Relaxed structures: TiMo3C2N2

In TiMo3C2N2, one C atom in 8 (next to 3 Mo and 3 Ti) was replaced by B, Si or P. All runs used one cell of 32 atoms, in which the atoms and the lattice relaxed.

TiMo3C2N2 (P3m1), spin-polarized, relaxed in r2SCAN:
{"group": "P3m1", "cell": {"a": 2.892, "c": 11.252}, "sites": [["C", "1b", "1/3", "2/3", 0.6281], ["C", "1c", "2/3", "1/3", 0.1238], ["Mo", "1a", 0, 0, 0.0041], ["Mo", "1a", 0, 0, 0.499], ["Mo", "1a", 0, 0, 0.7491], ["N", "1b", "1/3", "2/3", 0.8699], ["N", "1c", "2/3", "1/3", 0.3754], ["Ti", "1a", 0, 0, 0.2506]]}

B substituting for C (next to 3 Mo and 3 Ti) in TiMo3C2N2 (P3m1), 1 in 8, spin-polarized, relaxed in r2SCAN:
{"group": "P3m1", "cell": {"a": 5.799, "c": 11.293}, "sites": [["B", "1a", 0, 0, 0.8793], ["C", "1b", "1/3", "2/3", 0.3725], ["C", "3d", 0.3348, 0.1674, 0.3716], ["C", "3d", 0.5001, 0.0002, 0.8767], ["Mo", "1c", "2/3", "1/3", 0.2505], ["Mo", "1c", "2/3", "1/3", 0.5004], ["Mo", "1c", "2/3", "1/3", 0.9948], ["Mo", "3d", 0.1613, 0.3225, 0.5003], ["Mo", "3d", 0.1668, 0.3335, 0.2515], ["Mo", "3d", 0.1701, 0.3401, 0.9982], ["N", "1a", 0, 0, 0.6255], ["N", "1b", "1/3", "2/3", 0.1331], ["N", "3d", 0.3324, 0.1662, 0.1308], ["N", "3d", 0.5, 0, 0.6223], ["Ti", "1c", "2/3", "1/3", 0.7487], ["Ti", "3d", 0.1691, 0.3381, 0.7471]]}

B substituting for C (next to 3 Mo and 3 Ti) in TiMo3C2N2 (P3m1), 1 in 8, spin-polarized, relaxed in PBEsol:
{"group": "P3m1", "cell": {"a": 5.747, "c": 11.245}, "sites": [["B", "1a", 0, 0, 0.8772], ["C", "1b", "1/3", "2/3", 0.3726], ["C", "3d", 0.3338, 0.1669, 0.3722], ["C", "3d", 0.5002, 0.0004, 0.8755], ["Mo", "1c", "2/3", "1/3", 0.2503], ["Mo", "1c", "2/3", "1/3", 0.5004], ["Mo", "1c", "2/3", "1/3", 0.9953], ["Mo", "3d", 0.1657, 0.3314, 0.5007], ["Mo", "3d", 0.1665, 0.333, 0.2511], ["Mo", "3d", 0.1699, 0.3397, 0.9984], ["N", "1a", 0, 0, 0.6246], ["N", "1b", "1/3", "2/3", 0.1328], ["N", "3d", 0.3328, 0.1664, 0.1303], ["N", "3d", 0.5003, 0.0007, 0.6246], ["Ti", "1c", "2/3", "1/3", 0.7483], ["Ti", "3d", 0.1688, 0.3376, 0.7467]]}

Si substituting for C (next to 3 Mo and 3 Ti) in TiMo3C2N2 (P3m1), 1 in 8, spin-polarized, relaxed in r2SCAN:
{"group": "P3m1", "cell": {"a": 5.838, "c": 11.419}, "sites": [["C", "1b", "1/3", "2/3", 0.3731], ["C", "3d", 0.3359, 0.168, 0.3713], ["C", "3d", 0.5007, 0.0013, 0.8779], ["Mo", "1c", "2/3", "1/3", 0.2518], ["Mo", "1c", "2/3", "1/3", 0.5001], ["Mo", "1c", "2/3", "1/3", 0.9963], ["Mo", "3d", 0.1577, 0.3154, 0.4979], ["Mo", "3d", 0.1661, 0.3323, 0.2533], ["Mo", "3d", 0.183, 0.366, 0.0045], ["N", "1a", 0, 0, 0.6229], ["N", "1b", "1/3", "2/3", 0.141], ["N", "3d", 0.3344, 0.1672, 0.133], ["N", "3d", 0.5005, 0.001, 0.6195], ["Si", "1a", 0, 0, 0.8759], ["Ti", "1c", "2/3", "1/3", 0.7506], ["Ti", "3d", 0.1763, 0.3525, 0.7388]]}

Si substituting for C (next to 3 Mo and 3 Ti) in TiMo3C2N2 (P3m1), 1 in 8, spin-polarized, relaxed in PBEsol:
{"group": "P3m1", "cell": {"a": 5.773, "c": 11.418}, "sites": [["C", "1b", "1/3", "2/3", 0.3728], ["C", "3d", 0.3349, 0.1675, 0.3716], ["C", "3d", 0.501, 0.002, 0.8785], ["Mo", "1c", "2/3", "1/3", 0.2515], ["Mo", "1c", "2/3", "1/3", 0.4994], ["Mo", "1c", "2/3", "1/3", 0.9965], ["Mo", "3d", 0.1626, 0.3252, 0.498], ["Mo", "3d", 0.1659, 0.3318, 0.2533], ["Mo", "3d", 0.1798, 0.3595, 0.0068], ["N", "1a", 0, 0, 0.6205], ["N", "1b", "1/3", "2/3", 0.1392], ["N", "3d", 0.333, 0.1665, 0.1334], ["N", "3d", 0.5013, 0.0026, 0.6197], ["Si", "1a", 0, 0, 0.8724], ["Ti", "1c", "2/3", "1/3", 0.7501], ["Ti", "3d", 0.1768, 0.3536, 0.7379]]}

P substituting for C (next to 3 Mo and 3 Ti) in TiMo3C2N2 (P3m1), 1 in 8, spin-polarized, relaxed in r2SCAN:
{"group": "P3m1", "cell": {"a": 5.846, "c": 11.349}, "sites": [["C", "1b", "1/3", "2/3", 0.3731], ["C", "3d", 0, 0.5, 0.8767], ["C", "3d", 0.3356, 0.1678, 0.3713], ["Mo", "1c", "2/3", "1/3", 0.252], ["Mo", "1c", "2/3", "1/3", 0.5009], ["Mo", "1c", "2/3", "1/3", 0.9976], ["Mo", "3d", 0.1577, 0.3153, 0.4987], ["Mo", "3d", 0.1661, 0.3321, 0.2525], ["Mo", "3d", 0.1846, 0.3691, 0.0017], ["N", "1a", 0, 0, 0.6249], ["N", "1b", "1/3", "2/3", 0.1395], ["N", "3d", 0.3355, 0.1678, 0.1316], ["N", "3d", 0.5002, 0.0004, 0.6207], ["P", "1a", 0, 0, 0.8775], ["Ti", "1c", "2/3", "1/3", 0.7507], ["Ti", "3d", 0.1748, 0.3496, 0.7414]]}

P substituting for C (next to 3 Mo and 3 Ti) in TiMo3C2N2 (P3m1), 1 in 8, spin-polarized, relaxed in PBEsol:
{"group": "P3m1", "cell": {"a": 5.781, "c": 11.342}, "sites": [["C", "1b", "1/3", "2/3", 0.3728], ["C", "3d", 0.3346, 0.1673, 0.3717], ["C", "3d", 0.5006, 0.0012, 0.8774], ["Mo", "1c", "2/3", "1/3", 0.2516], ["Mo", "1c", "2/3", "1/3", 0.5005], ["Mo", "1c", "2/3", "1/3", 0.998], ["Mo", "3d", 0.1628, 0.3256, 0.4987], ["Mo", "3d", 0.1659, 0.3317, 0.2523], ["Mo", "3d", 0.1809, 0.3617, 0.0032], ["N", "1a", 0, 0, 0.6224], ["N", "1b", "1/3", "2/3", 0.1381], ["N", "3d", 0.3344, 0.1672, 0.1322], ["N", "3d", 0.5009, 0.0017, 0.6212], ["P", "1a", 0, 0, 0.8739], ["Ti", "1c", "2/3", "1/3", 0.7499], ["Ti", "3d", 0.1746, 0.3492, 0.7408]]}
